Relaxed structures: GeSi5N8

One point defect at a time was put into GeSi5N8: N vacancy (next to 1 Ge and 2 Si); Si vacancy (site 1 of 2); Ge-on-Si antisite (site 2 of 2). The perfect cell has 28 atoms. Its lattice was held, and the atoms relaxed.

A neutral N vacancy (next to 1 Ge and 2 Si) in GeSi5N8 (I-4), 28-atom cell, spin-polarized, relaxed in LDA:
27
Lattice="-6.455 0 0 0 -6.455 0 0 0 6.5009" pbc="T T T"
Ge -6.162 -6.383 0.169
N -5.054 -3.385 0.63
N -1.434 -3.025 0.625
Si -4.062 -4.805 0.694
Si -2.401 -1.58 0.789
N -1.381 -0.213 1.031
Si -0.029 -3.235 1.63
N -3.074 -4.745 2.134
N -3.447 -1.751 2.172
Si -1.637 -5.705 2.412
Si -4.911 -0.864 2.458
N -0.192 -4.703 2.576
N -6.283 -1.891 2.716
Ge -3.236 -3.245 3.223
N -4.669 -6.258 3.84
N -1.831 -0.205 3.861
Si -5.688 -4.851 4.053
Si -0.803 -1.592 4.126
N -4.691 -3.454 4.305
N -1.785 -3.006 4.321
Si -3.244 -6.444 4.851
N -0.214 -4.997 5.449
N -6.219 -1.41 5.496
Si -1.593 -4.031 5.7
Si -4.859 -2.42 5.691
N -3.014 -5.031 5.843
N -3.472 -1.359 5.916

A neutral Si vacancy (site 1 of 2) in GeSi5N8 (I-4), 28-atom cell, spin-polarized, relaxed in LDA:
{"group": "P-4", "cell": {"a": 6.455, "c": 6.501}, "sites": [["Ge", "2g", 0, 0.5, 0.2453], ["N", "4h", 0.043, 0.2104, 0.653], ["N", "4h", 0.0433, 0.271, 0.0868], ["N", "4h", 0.2338, 0.5226, 0.4028], ["N", "4h", 0.2449, 0.5233, 0.8424], ["Si", "1b", 0, 0, 0.5], ["Si", "4h", 0.1103, 0.744, 0.8687], ["Si", "4h", 0.2526, 0.3775, 0.6278]]}

A neutral Ge-on-Si antisite (site 2 of 2) in GeSi5N8 (I-4), 28-atom cell, relaxed in LDA:
28
Lattice="-6.455 0 0 0 -6.455 0 0 0 6.5009" pbc="T T T"
N -5.081 -3.365 0.621
N -1.444 -3.022 0.628
Ge -4.007 -4.841 0.795
Si -2.464 -1.613 0.802
N -5.031 -6.309 1.053
N -1.496 -0.212 1.051
Si -0.025 -3.219 1.631
N -3.446 -1.767 2.21
N -2.972 -4.696 2.273
Si -1.59 -5.679 2.46
Si -4.853 -0.809 2.458
N -0.188 -4.651 2.622
N -6.26 -1.813 2.632
Ge -3.216 -3.219 3.281
N -4.649 -6.256 3.869
N -1.789 -0.219 3.869
Si -5.656 -4.841 4.051
Si -0.78 -1.614 4.05
N -4.697 -3.436 4.312
N -1.741 -3.003 4.307
Si -3.214 -0.009 4.846
N -6.251 -1.46 5.442
N -0.192 -4.981 5.454
Si -1.585 -4.002 5.69
Si -4.855 -2.417 5.694
N -2.967 -5.04 5.801
N -3.436 -1.414 5.865
Ge -0.031 -0.007 6.495
